Relaxed structures from a DFT study of interstitial N in Y2O3 (Ia-3)

They can include metastable forms and reference structures, such as a clean host or a free molecule. Learned potentials proposed many of the starting structures, and made any amorphous part.

A periodic cell (NO96Y64, charge +2, atomic moments summing to 0.8 μB), relaxed in r2SCAN:
161
Lattice="-10.6087 -10.6087 0 -10.6087 0 -10.6087 0 -10.6087 -10.6087" pbc="T T T"
O -12.042 -11.985 -20.157
O -14.874 -14.425 -19.847
O -17.294 -16.965 -19.734
N -9.627 -10.388 -19.116
Y -13.626 -15.93 -18.566
Y -12.956 -10.596 -18.584
Y -10.738 -7.858 -18.312
Y -15.934 -13.264 -18.239
O -9.385 -9.94 -17.845
O -17.302 -14.887 -17.407
O -14.552 -11.656 -17.42
O -16.965 -19.697 -17.261
O -14.881 -17.411 -17.292
O -11.698 -12.116 -17.282
O -19.758 -17.42 -17.009
O -14.433 -14.54 -16.967
O -12.058 -9.225 -16.985
Y -13.258 -18.223 -15.918
Y -15.904 -15.894 -15.917
Y -18.572 -13.609 -15.915
Y -13.304 -12.94 -15.914
Y -10.706 -10.675 -15.856
Y -10.607 -5.316 -15.905
Y -7.88 -8.226 -15.844
O -17.415 -17.277 -14.863
O -12.106 -14.537 -14.88
O -9.136 -11.987 -14.906
O -14.417 -9.238 -14.893
O -14.401 -19.838 -14.849
O -9.554 -9.12 -14.662
O -11.656 -6.809 -14.552
O -11.664 -17.406 -14.539
O -16.961 -14.422 -14.534
O -14.879 -12.103 -14.542
O -14.543 -16.953 -14.426
O -19.843 -14.881 -14.42
O -9.223 -14.873 -14.418
O -12 -11.665 -14.422
O -6.666 -9.544 -14.409
Y -15.892 -18.552 -13.583
Y -10.606 -13.288 -13.606
Y -18.227 -15.902 -13.255
Y -12.933 -15.903 -13.269
Y -13.609 -10.601 -13.275
Y -8.295 -10.625 -13.282
Y -3.002 -10.624 -13.252
Y -12.917 -5.309 -13.266
Y -10.612 -18.532 -12.934
Y -15.902 -13.261 -12.936
Y -5.307 -13.273 -12.915
Y -10.605 -7.961 -12.948
O -12.015 -20.141 -12.126
O -9.226 -16.959 -12.109
O -14.552 -14.867 -12.104
O -17.289 -11.662 -12.099
O -6.69 -11.663 -12.127
O -11.976 -9.566 -12.133
O -9.235 -6.347 -12.117
O -11.66 -14.413 -11.997
O -9.562 -12.106 -12.01
O -14.85 -9.114 -12.003
O -4.294 -9.134 -11.999
O -6.348 -6.781 -11.99
O -11.655 -3.813 -11.983
O -20.183 -12.083 -11.882
O -12.117 -17.272 -11.668
O -6.795 -14.543 -11.656
O -14.406 -11.987 -11.676
O -9.112 -9.232 -11.71
O -12.083 -6.691 -11.67
O -17.431 -14.522 -11.65
O -3.809 -11.988 -11.634
Y -10.732 -21.119 -10.686
Y -15.862 -10.6 -10.666
Y -7.959 -18.231 -10.615
Y -10.611 -15.899 -10.632
Y -13.257 -13.604 -10.613
Y -18.523 -12.955 -10.645
Y -7.963 -12.926 -10.617
Y -10.605 -10.618 -10.626
Y -5.333 -10.614 -10.61
Y -13.236 -8.302 -10.62
Y -2.738 -8.244 -10.643
Y -7.964 -7.616 -10.621
Y -10.609 -5.311 -10.628
Y -5.315 -5.299 -10.602
Y -13.27 -3 -10.618
O -9.112 -14.544 -9.566
O -12.098 -11.993 -9.57
O -17.345 -9.237 -9.586
O -6.83 -9.232 -9.57
O -14.416 -6.69 -9.578
O -3.851 -6.665 -9.564
O -9.151 -3.846 -9.534
O -9.582 -17.402 -9.257
O -1.206 -9.02 -9.277
O -14.868 -14.418 -9.229
O -16.923 -12.132 -9.244
O -6.364 -12.109 -9.241
O -11.641 -9.12 -9.245
O -9.568 -6.778 -9.242
O -11.99 -14.881 -9.125
O -9.24 -11.66 -9.131
O -14.534 -9.575 -9.118
O -3.978 -9.567 -9.12
O -6.702 -6.34 -9.125
O -12.019 -4.303 -9.125
O -9.167 -1.066 -8.666
Y -10.608 -13.271 -8.303
Y -5.336 -7.959 -8.295
Y -15.878 -7.917 -8.33
Y -10.731 -2.785 -8.225
Y -8.304 -15.926 -7.971
Y -12.903 -10.612 -7.959
Y -7.632 -10.615 -7.961
Y -8.305 -5.309 -7.954
Y -3.012 -5.302 -7.968
Y -17.83 -10.634 -7.934
Y -10.608 -7.959 -7.619
Y -5.253 -2.704 -7.579
O -14.527 -11.644 -6.788
O -9.24 -9.573 -6.793
O -11.991 -6.344 -6.8
O -1.397 -6.326 -6.809
O -6.683 -4.266 -6.797
O -9.565 -14.463 -6.684
O -11.638 -12.109 -6.675
O -6.362 -9.123 -6.682
O -4.264 -6.803 -6.686
O -9.582 -3.839 -6.664
O -6.814 -11.997 -6.354
O -9.113 -6.69 -6.355
O -12.099 -9.232 -6.348
O -3.796 -3.935 -6.337
O -6.709 -1.395 -6.297
Y -13.231 -12.926 -5.297
Y -10.606 -10.607 -5.295
Y -5.324 -10.614 -5.314
Y -7.961 -8.306 -5.305
Y -2.665 -7.617 -5.306
Y -10.607 -5.328 -5.291
Y -5.307 -5.319 -5.297
Y -7.955 -3.007 -5.305
Y -5.245 -0.012 -5.234
O -6.795 -6.689 -4.264
O -1.468 -3.933 -4.257
O -9.112 -11.994 -4.22
O -9.566 -9.115 -3.917
O -6.346 -3.814 -3.929
O -4.24 -1.503 -3.912
O -11.977 -11.662 -3.786
O -6.686 -9.574 -3.801
O -3.923 -6.356 -3.816
Y -10.603 -13.264 -2.974
Y -5.309 -7.959 -3.004
Y -7.606 -5.311 -2.655
Y -8.303 -10.599 -2.64
O -3.92 -4.264 -1.494
O -6.35 -6.812 -1.381
O -9.147 -9.227 -1.032
Y -5.308 -5.304 -0.015

A periodic cell (NO48Y32, charge +1, atomic moments summing to 1.6 μB), relaxed in r2SCAN:
81
Lattice="0 0 -10.6087 0 10.6087 0 10.6087 0 0" pbc="T T T"
Y 2.666 2.971 -10.572
Y 0.02 5.301 -10.594
Y 5.353 5.296 -10.566
Y 7.974 7.603 -10.606
Y 2.662 8.3 -10.604
Y 5.316 10.595 -10.607
O 3.824 1.357 -9.562
O 6.819 3.909 -9.573
O 9.14 9.218 -9.582
O 1.508 6.681 -9.545
O 9.564 1.475 -9.258
O 1.052 3.795 -9.23
O 6.365 6.797 -9.227
O 4.272 9.104 -9.227
O 6.696 1.032 -9.132
O 3.942 4.251 -9.093
O 9.246 6.337 -9.087
O 1.392 9.573 -9.122
Y 5.315 2.627 -8.303
Y 0.018 7.969 -8.308
Y 3.009 -0.001 -7.966
Y 2.32 5.292 -7.953
Y 7.581 5.29 -7.985
Y 8.3 10.588 -7.98
Y 0.01 2.588 -7.653
Y 5.319 7.952 -7.624
O 9.159 4.157 -6.91
O 1.39 1.022 -6.804
O 3.934 6.357 -6.793
O 6.678 9.558 -6.808
O 4.259 1.489 -6.681
O 6.318 3.809 -6.69
O 9.565 9.096 -6.691
O 1.05 6.797 -6.626
O 9.113 1.341 -6.369
O 1.43 3.919 -6.388
O 6.818 6.667 -6.342
O 3.809 9.219 -6.349
Y 10.38 5.266 -5.558
Y 2.641 2.33 -5.31
Y 7.909 2.932 -5.335
Y 5.312 5.289 -5.306
Y 2.703 7.656 -5.344
Y 7.942 8.309 -5.323
Y 0.003 10.607 -5.333
Y 5.296 10.602 -5.308
O 6.781 1.35 -4.27
O 9.17 6.704 -4.271
O 3.856 3.895 -4.24
O 1.454 9.173 -4.241
O 9.493 3.779 -4.012
O 1.049 1.48 -3.945
O 4.216 6.774 -3.904
O 6.337 9.099 -3.932
O 3.92 1.026 -3.823
O 6.678 4.248 -3.818
O 9.192 9.611 -3.832
N 1.185 5.203 -3.721
O 1.404 6.464 -3.553
Y 5.331 2.606 -3.008
Y 10.473 8.108 -2.93
Y 8.312 5.291 -2.679
Y 2.314 10.605 -2.658
Y 7.597 0.007 -2.645
Y 3.232 5.203 -2.506
Y 0.03 2.683 -2.35
Y 5.319 7.958 -2.298
O 9.258 1.056 -1.532
O 6.698 6.329 -1.5
O 3.929 9.556 -1.494
O 6.364 1.472 -1.381
O 1.472 4.283 -1.421
O 9.573 6.799 -1.378
O 1.037 9.134 -1.369
O 4.349 3.756 -1.326
O 1.505 1.396 -1.065
O 9.157 3.93 -1.076
O 3.875 6.678 -0.982
O 6.813 9.214 -1.044
Y 0.016 0.021 -0.008
Y 7.976 2.305 -0.024

A periodic cell (NO48Y32, charge +3), relaxed in r2SCAN:
81
Lattice="0 0 -10.6087 0 10.6087 0 10.6087 0 0" pbc="T T T"
Y 2.656 3.015 -10.603
Y 5.303 5.331 -10.602
Y 10.599 5.288 -10.56
Y 7.971 7.644 -10.602
Y 2.693 8.276 -10.573
Y 5.277 0.014 -10.55
Y 7.895 2.385 -10.52
Y 0.131 10.583 -10.426
O 3.787 1.388 -9.577
O 6.8 3.948 -9.565
O 1.471 6.688 -9.56
O 9.146 9.258 -9.521
O 9.553 1.508 -9.286
O 1.049 3.808 -9.232
O 6.35 6.824 -9.24
O 4.261 9.137 -9.223
O 6.666 1.077 -9.085
O 3.922 4.281 -9.124
O 9.22 6.361 -9.107
O 1.399 9.544 -9.049
Y 5.274 2.689 -8.287
Y 10.596 7.93 -8.26
Y 3.013 0.022 -7.954
Y 2.31 5.315 -7.957
Y 7.598 5.324 -7.968
Y 8.278 0.015 -7.937
Y 10.595 2.698 -7.629
Y 5.277 7.954 -7.637
O 1.377 1.067 -6.833
O 9.217 4.287 -6.818
O 3.915 6.368 -6.798
O 6.659 9.554 -6.821
O 4.24 1.522 -6.695
O 6.339 3.833 -6.693
O 1.048 6.816 -6.672
O 9.54 9.124 -6.572
O 1.469 3.942 -6.351
O 6.792 6.686 -6.362
O 9.13 1.388 -6.341
O 3.78 9.254 -6.347
Y 5.256 0.031 -5.385
Y 0.104 0.067 -5.416
Y 7.879 8.224 -5.382
Y 2.66 2.354 -5.319
Y 7.952 3.035 -5.325
Y 5.287 5.316 -5.324
Y 10.596 5.336 -5.349
Y 2.657 7.629 -5.315
O 6.728 1.428 -4.319
O 3.808 3.949 -4.271
O 9.155 6.816 -4.197
O 1.401 9.22 -4.222
O 1.054 1.506 -3.954
O 9.573 3.877 -3.952
O 6.369 9.12 -3.966
O 4.271 6.825 -3.932
O 3.941 1.054 -3.809
O 6.684 4.301 -3.829
O 1.413 6.298 -3.822
O 9.413 9.85 -3.319
Y 5.269 2.741 -3.023
Y 0.152 7.781 -2.905
Y 7.17 0.069 -2.699
Y 2.325 0.02 -2.648
Y 3.045 5.324 -2.65
Y 8.292 5.313 -2.648
Y 0.125 2.814 -2.392
Y 5.293 7.928 -2.297
N 9.51 10.122 -2.058
O 9.339 0.786 -1.819
O 1.403 4.325 -1.498
O 6.7 6.367 -1.482
O 3.953 9.589 -1.49
O 6.365 1.558 -1.363
O 4.265 3.83 -1.377
O 9.585 6.748 -1.347
O 1.115 9.125 -1.337
O 1.405 1.406 -1.062
O 9.146 3.803 -1.095
O 3.828 6.703 -1.039
O 6.774 9.271 -1.046

A periodic cell (NO48Y32, charge +3), relaxed in r2SCAN:
81
Lattice="0 0 -10.6087 0 10.6087 0 10.6087 0 0" pbc="T T T"
Y 10.597 10.601 -10.604
O 3.77 1.365 -9.572
O 1.489 6.684 -9.574
O 9.105 9.229 -9.572
O 6.826 3.982 -9.534
O 6.362 6.838 -9.256
O 9.546 1.468 -9.216
O 1.011 3.813 -9.23
O 3.896 4.318 -9.199
O 4.222 9.099 -9.236
O 6.655 1.03 -9.127
O 9.246 6.363 -9.126
O 1.367 9.565 -9.113
Y 5.279 2.699 -8.757
Y -0.001 7.964 -8.318
Y 2.279 5.305 -7.963
Y 7.701 5.411 -8.041
Y 2.913 10.548 -8.013
Y 8.277 10.579 -7.951
Y 10.573 2.637 -7.623
Y 5.285 7.95 -7.632
O 4.137 2.01 -6.851
O 1.436 1.077 -6.761
O 9.047 4.178 -6.757
O 3.92 6.34 -6.783
O 1.021 6.802 -6.701
O 9.549 9.081 -6.696
O 6.65 9.541 -6.75
O 5.973 3.031 -6.425
O 6.783 6.574 -6.371
O 3.796 9.307 -6.36
O 9.137 1.325 -6.338
O 1.392 3.945 -6.346
N 5.254 2.006 -6.191
Y 10.559 5.339 -5.321
Y 2.601 7.628 -5.327
Y 7.987 8.247 -5.312
Y -0.001 10.544 -5.32
Y 2.415 2.393 -5.163
Y 5.235 5.425 -5.191
Y 8.121 2.862 -5.13
Y 5.345 10.398 -5.119
O 3.789 3.945 -4.273
O 9.097 6.663 -4.253
O 1.497 9.224 -4.259
O 6.841 1.291 -4.159
O 3.892 1.075 -3.931
O 0.944 1.47 -3.888
O 9.618 3.812 -3.888
O 6.687 4.214 -3.915
O 1.365 6.336 -3.85
O 4.24 6.836 -3.932
O 6.397 9.013 -3.885
O 9.234 9.534 -3.824
Y 5.304 2.638 -2.985
Y 0.001 7.941 -2.994
Y 2.959 5.313 -2.65
Y 8.288 5.302 -2.65
Y 2.284 10.593 -2.648
Y 7.663 10.562 -2.598
Y 10.588 2.646 -2.252
Y 5.291 7.945 -2.28
O 9.222 1.037 -1.462
O 1.367 4.267 -1.503
O 6.669 6.339 -1.527
O 3.921 9.578 -1.531
O 4.264 3.811 -1.38
O 9.554 6.786 -1.392
O 1.034 9.121 -1.385
O 6.325 1.499 -1.336
O 3.789 6.691 -1.063
O 1.485 1.372 -1.042
O 9.098 3.928 -1.029
O 6.774 9.212 -1.031
Y 7.994 2.292 -0.01
Y 2.583 3.018 -0.039
Y 0.005 5.318 -0.021
Y 5.283 5.384 -0.05
Y 7.969 7.634 -0.035
Y 2.626 8.289 -0.025
Y 5.297 10.551 -0.028

A periodic cell (NO48Y32, atomic moments summing to 0.7 μB), relaxed in r2SCAN:
81
Lattice="0 0 -10.6087 0 10.6087 0 10.6087 0 0" pbc="T T T"
Y 5.367 0.004 -10.6
Y 7.977 2.281 -10.597
Y 2.677 2.971 -10.591
Y 10.548 5.176 -10.568
Y 5.31 5.3 -10.588
Y 7.982 7.584 -10.603
O 1.017 7.103 -10.462
O 3.85 1.358 -9.564
O 6.827 3.913 -9.559
O 9.145 9.21 -9.557
N 1.798 6.554 -9.492
O 9.582 1.472 -9.217
O 1.073 3.718 -9.189
O 6.368 6.774 -9.213
O 4.345 9.146 -9.212
O 6.719 1.029 -9.103
O 3.961 4.219 -9.083
O 9.267 6.316 -9.071
O 1.425 9.553 -9.104
Y 5.342 2.63 -8.291
Y 0.009 7.964 -8.283
Y 8.322 10.583 -7.953
Y 7.626 5.283 -7.932
Y 3.037 10.595 -7.942
Y 2.38 5.159 -7.827
Y 0.012 2.601 -7.582
Y 5.32 7.93 -7.596
O 1.407 1.007 -6.776
O 9.248 4.228 -6.784
O 6.711 9.541 -6.793
O 4.293 1.474 -6.674
O 6.367 3.788 -6.665
O 3.963 6.302 -6.75
O 1.074 6.752 -6.702
O 9.6 9.083 -6.688
O 9.13 1.336 -6.328
O 1.491 3.865 -6.276
O 6.819 6.663 -6.327
O 3.839 9.203 -6.335
Y 2.689 2.271 -5.28
Y 7.975 2.969 -5.292
Y 0.002 5.289 -5.289
Y 5.334 5.285 -5.271
Y 2.671 7.587 -5.294
Y 7.983 8.279 -5.298
Y 0.029 10.573 -5.287
Y 5.337 10.584 -5.295
O 6.821 1.354 -4.251
O 9.134 6.662 -4.266
O 1.518 9.205 -4.273
O 3.823 3.913 -4.238
O 1.062 1.473 -3.921
O 9.584 3.79 -3.917
O 4.28 6.782 -3.909
O 6.382 9.092 -3.925
O 3.966 1.034 -3.814
O 6.7 4.227 -3.802
O 1.393 6.329 -3.804
O 9.258 9.535 -3.803
Y 5.326 2.639 -2.981
Y 0.025 7.932 -2.951
Y 2.329 0.004 -2.67
Y 8.306 5.287 -2.651
Y 7.646 10.588 -2.651
Y 3.005 5.302 -2.621
Y 0.023 2.629 -2.305
Y 5.345 7.937 -2.31
O 9.257 1.024 -1.485
O 1.381 4.244 -1.462
O 6.679 6.317 -1.482
O 3.997 9.602 -1.519
O 6.384 1.484 -1.374
O 4.277 3.808 -1.364
O 9.498 6.747 -1.409
O 1.068 9.218 -1.445
O 1.525 1.38 -1.041
O 9.113 3.884 -1.049
O 3.843 6.707 -1.041
O 6.842 9.211 -1.039
Y 2.768 8.424 -0.053
Y 0.036 10.598 -0.002

A periodic cell (NO96Y64, charge +2, atomic moments summing to 0.8 μB), relaxed in r2SCAN:
161
Lattice="-10.6087 -10.6087 0 -10.6087 0 -10.6087 0 -10.6087 -10.6087" pbc="T T T"
O -12.047 -11.986 -20.179
O -14.86 -14.43 -19.847
O -17.289 -17.002 -19.72
Y -13.595 -15.916 -18.569
Y -12.901 -10.607 -18.576
Y -15.908 -13.263 -18.241
Y -10.606 -7.95 -18.228
O -17.291 -14.87 -17.426
O -14.521 -11.656 -17.442
O -9.22 -9.554 -17.429
O -16.96 -19.713 -17.279
O -14.864 -17.421 -17.295
O -11.624 -12.097 -17.313
O -19.731 -17.289 -16.96
O -14.416 -14.542 -16.971
O -12.086 -9.226 -16.96
Y -15.898 -21.157 -15.856
Y -13.253 -18.22 -15.916
Y -21.206 -15.904 -15.912
Y -15.908 -15.91 -15.935
Y -18.56 -13.595 -15.936
Y -13.251 -12.929 -15.948
Y -10.604 -10.612 -15.919
Y -7.957 -8.272 -15.895
O -17.397 -17.287 -14.881
O -12.1 -14.538 -14.872
O -9.111 -11.987 -14.871
O -14.431 -9.219 -14.903
O -14.41 -19.829 -14.849
O -16.954 -14.416 -14.557
O -14.86 -12.105 -14.593
O -9.559 -9.114 -14.55
O -11.652 -17.41 -14.529
O -11.967 -11.655 -14.459
O -11.647 -6.794 -14.548
O -14.535 -16.938 -14.413
O -19.839 -14.867 -14.437
O -9.235 -14.882 -14.404
O -6.68 -9.543 -14.406
Y -15.898 -18.56 -13.61
Y -10.604 -13.252 -13.619
Y -18.241 -15.921 -13.306
Y -12.911 -15.917 -13.271
Y -13.55 -10.577 -13.348
Y -8.296 -10.608 -13.257
Y -12.913 -5.303 -13.256
Y -2.985 -10.604 -13.231
Y -15.888 -13.256 -12.968
Y -10.602 -18.569 -12.917
Y -5.301 -13.262 -12.9
Y -10.599 -7.95 -12.934
O -11.973 -20.174 -12.078
O -9.23 -16.965 -12.077
O -14.521 -14.844 -12.051
O -17.27 -11.676 -12.058
O -6.681 -11.65 -12.099
O -11.968 -9.554 -12.118
O -9.229 -6.343 -12.107
O -11.631 -14.405 -12.002
O -20.173 -12.119 -12.003
O -9.569 -12.098 -11.991
O -14.839 -9.095 -12.009
O -4.247 -9.09 -11.976
O -6.372 -6.824 -12.012
O -11.639 -3.813 -11.987
O -14.341 -11.941 -11.816
O -12.103 -17.285 -11.656
O -17.398 -14.562 -11.702
O -9.11 -9.228 -11.663
O -12.093 -6.681 -11.661
O -6.796 -14.546 -11.636
O -3.802 -11.978 -11.636
Y -13.169 -13.515 -10.727
Y -18.634 -12.998 -10.719
Y -15.81 -10.545 -10.723
Y -5.356 -5.406 -10.722
Y -7.951 -18.244 -10.604
Y -10.616 -15.923 -10.606
Y -7.96 -12.919 -10.609
Y -21.193 -10.602 -10.61
Y -10.591 -10.592 -10.612
Y -5.305 -10.599 -10.605
Y -13.222 -8.289 -10.612
Y -2.639 -8.287 -10.602
Y -7.982 -7.626 -10.606
Y -15.901 -5.316 -10.605
Y -10.616 -5.319 -10.608
Y -13.247 -2.994 -10.606
O -9.15 -14.539 -9.567
O -12.085 -11.966 -9.586
O -17.378 -9.338 -9.576
O -6.795 -9.222 -9.564
O -14.409 -6.696 -9.564
O -3.806 -6.594 -9.559
O -9.109 -3.95 -9.581
N -15.361 -12.904 -9.513
O -15.245 -14.25 -9.264
O -16.664 -12.491 -9.328
O -9.57 -17.409 -9.235
O -12.104 -14.819 -9.15
O -6.347 -12.097 -9.24
O -11.652 -9.117 -9.224
O -1.018 -9.117 -9.236
O -9.565 -6.807 -9.223
O -9.231 -11.656 -9.114
O -14.527 -9.588 -9.145
O -3.913 -9.527 -9.113
O -6.676 -6.336 -9.14
O -11.973 -4.257 -9.108
O -9.083 -1.092 -9.147
Y -10.615 -13.252 -8.306
Y -15.89 -7.969 -8.303
Y -5.31 -7.951 -8.297
Y -10.585 -2.663 -8.306
Y -8.298 -15.915 -7.964
Y -12.924 -10.616 -7.958
Y -7.614 -10.61 -7.962
Y -8.298 -5.322 -7.954
Y -18.259 -10.537 -7.895
Y -2.952 -5.352 -7.9
Y -10.611 -7.965 -7.606
Y -5.33 -2.67 -7.208
O -9.231 -9.571 -6.794
O -11.984 -6.354 -6.793
O -1.379 -6.34 -6.818
O -9.573 -14.42 -6.696
O -11.658 -12.101 -6.684
O -14.537 -11.627 -6.715
O -6.35 -9.101 -6.69
O -4.249 -6.8 -6.672
O -6.703 -4.308 -6.71
O -9.565 -3.826 -6.682
O -6.793 -11.985 -6.364
O -12.111 -9.238 -6.348
O -9.111 -6.691 -6.345
O -3.791 -3.947 -6.327
O -6.839 -1.357 -6.339
Y -13.217 -12.889 -5.258
Y -10.601 -10.603 -5.306
Y -5.298 -10.613 -5.336
Y -7.961 -8.312 -5.306
Y -2.642 -7.626 -5.293
Y -10.615 -5.321 -5.305
Y -8.012 -3.032 -5.254
Y -5.317 -5.374 -5.242
O -9.111 -11.987 -4.264
O -1.489 -3.925 -4.262
O -6.807 -6.7 -4.236
O -9.559 -9.124 -3.92
O -6.341 -3.816 -3.919
O -4.267 -1.488 -3.915
O -11.981 -11.645 -3.798
O -6.673 -9.589 -3.811
O -3.923 -6.369 -3.792
Y -10.608 -13.268 -3.008
Y -5.314 -7.969 -3
Y -8.288 -10.611 -2.664
Y -7.617 -5.313 -2.62
O -3.918 -4.263 -1.488
O -6.35 -6.822 -1.367
O -9.098 -9.243 -1.049

A periodic cell (NO96Y64, charge +2, atomic moments summing to 0.8 μB), relaxed in r2SCAN:
161
Lattice="-10.6087 -10.6087 0 -10.6087 0 -10.6087 0 -10.6087 -10.6087" pbc="T T T"
Y -10.615 -10.611 -21.207
O -12.095 -11.996 -20.17
O -17.283 -16.959 -19.751
O -14.859 -14.441 -19.837
Y -13.582 -15.918 -18.563
Y -12.908 -10.61 -18.569
Y -15.905 -13.286 -18.224
Y -10.608 -7.957 -18.222
O -17.28 -14.882 -17.406
O -14.523 -11.668 -17.411
O -9.231 -9.557 -17.406
O -16.953 -19.712 -17.291
O -14.821 -17.412 -17.291
O -11.634 -12.113 -17.29
O -19.731 -17.287 -16.956
O -14.396 -14.545 -16.962
O -12.113 -9.231 -16.956
Y -13.246 -18.227 -15.896
Y -15.899 -15.919 -15.906
Y -18.563 -13.619 -15.912
Y -13.255 -12.911 -15.925
Y -15.856 -10.655 -15.924
Y -10.595 -10.601 -15.916
Y -5.311 -10.599 -15.906
Y -7.953 -8.288 -15.911
Y -10.683 -15.807 -15.839
O -14.403 -19.839 -14.865
O -17.394 -17.288 -14.866
O -12.124 -14.521 -14.856
O -9.104 -11.981 -14.873
O -14.416 -9.236 -14.858
O -11.616 -17.385 -14.535
O -16.952 -14.427 -14.531
O -14.854 -12.113 -14.536
O -9.562 -9.106 -14.531
O -11.693 -6.804 -14.532
O -14.516 -16.964 -14.415
O -19.846 -14.882 -14.416
O -11.991 -11.633 -14.432
O -6.676 -9.556 -14.416
O -9.297 -14.79 -14.327
Y -15.908 -18.566 -13.6
Y -10.632 -13.202 -13.562
Y -18.221 -15.917 -13.254
Y -13.585 -10.623 -13.259
Y -8.287 -10.597 -13.265
Y -2.999 -10.609 -13.253
Y -12.935 -5.309 -13.261
Y -12.923 -15.916 -13.231
Y -10.613 -18.572 -12.908
Y -15.911 -13.267 -12.918
Y -5.295 -13.253 -12.912
Y -10.609 -7.955 -12.918
O -11.985 -20.18 -12.102
O -9.243 -16.951 -12.09
O -14.532 -14.865 -12.105
O -17.291 -11.65 -12.108
O -6.678 -11.655 -12.101
O -11.987 -9.565 -12.093
O -9.232 -6.351 -12.067
O -11.658 -14.415 -11.976
O -20.18 -12.112 -11.985
O -9.56 -12.08 -11.974
O -14.867 -9.093 -11.994
O -4.258 -9.123 -11.983
O -6.348 -6.804 -11.982
O -11.655 -3.833 -11.984
O -12.103 -17.302 -11.651
O -14.419 -11.974 -11.655
O -3.808 -11.995 -11.65
O -17.401 -14.535 -11.643
O -6.8 -14.518 -11.623
O -9.116 -9.223 -11.641
O -12.104 -6.681 -11.646
Y -7.961 -18.223 -10.611
Y -15.895 -15.915 -10.622
Y -10.621 -15.915 -10.594
Y -13.258 -13.59 -10.611
Y -18.556 -12.902 -10.616
Y -7.96 -12.902 -10.598
Y -15.92 -10.605 -10.608
Y -10.602 -10.611 -10.616
Y -5.291 -10.612 -10.615
Y -13.262 -8.295 -10.613
Y -2.649 -8.312 -10.607
Y -7.946 -7.615 -10.603
Y -15.897 -5.307 -10.607
Y -10.619 -5.308 -10.605
Y -13.257 -2.999 -10.606
O -9.115 -14.534 -9.572
O -12.098 -11.977 -9.564
O -17.402 -9.22 -9.573
O -6.787 -9.235 -9.566
O -14.41 -6.681 -9.569
O -3.804 -6.692 -9.565
O -9.107 -3.911 -9.59
O -9.56 -17.412 -9.232
O -14.854 -14.413 -9.245
O -16.956 -12.074 -9.247
O -6.338 -12.111 -9.229
O -11.657 -9.099 -9.232
O -1.04 -9.123 -9.23
O -11.984 -14.865 -9.114
O -9.229 -11.647 -9.109
O -14.532 -9.566 -9.129
O -3.921 -9.572 -9.111
O -9.522 -6.768 -9.117
O -6.663 -6.344 -9.124
O -11.975 -4.262 -9.109
O -9.229 -1.047 -9.113
Y -10.606 -13.267 -8.298
Y -15.907 -7.956 -8.297
Y -5.294 -7.964 -8.308
Y -10.609 -2.645 -8.299
Y -8.22 -5.191 -8.064
Y -8.296 -15.917 -7.959
Y -18.228 -10.595 -7.95
Y -12.937 -10.627 -7.962
Y -7.584 -10.645 -7.999
Y -2.985 -5.306 -7.986
Y -10.676 -8.016 -7.673
Y -5.271 -2.584 -7.663
O -6.607 -4.158 -6.912
O -14.524 -11.628 -6.78
O -9.252 -9.548 -6.829
O -1.393 -6.354 -6.801
O -11.88 -6.347 -6.785
O -9.565 -14.426 -6.683
O -11.665 -12.115 -6.681
O -6.319 -9.173 -6.688
O -4.295 -6.773 -6.682
O -9.541 -3.867 -6.685
O -12.108 -9.241 -6.363
O -3.785 -3.91 -6.362
O -6.793 -11.987 -6.34
O -6.8 -1.366 -6.343
O -8.728 -6.604 -6.071
Y -5.23 -5.194 -5.384
Y -13.264 -12.911 -5.29
Y -10.666 -10.657 -5.294
Y -7.959 -8.658 -5.301
Y -2.663 -7.615 -5.319
N -7.877 -5.842 -5.286
Y -0.009 -5.309 -5.309
Y -7.948 -3.006 -5.304
O -7.135 -6.663 -4.449
O -9.118 -11.988 -4.27
O -1.511 -3.935 -4.252
O -9.597 -9.179 -3.918
O -6.356 -3.862 -3.918
O -4.272 -1.502 -3.922
O -11.994 -11.667 -3.804
O -6.663 -9.56 -3.782
O -4.022 -6.341 -3.828
Y -10.612 -13.287 -2.991
Y -5.245 -8.004 -2.948
Y -8.327 -10.649 -2.609
Y -7.682 -5.192 -2.54
O -6.381 -6.765 -1.477
O -3.931 -4.262 -1.493
O -9.119 -9.234 -1.042
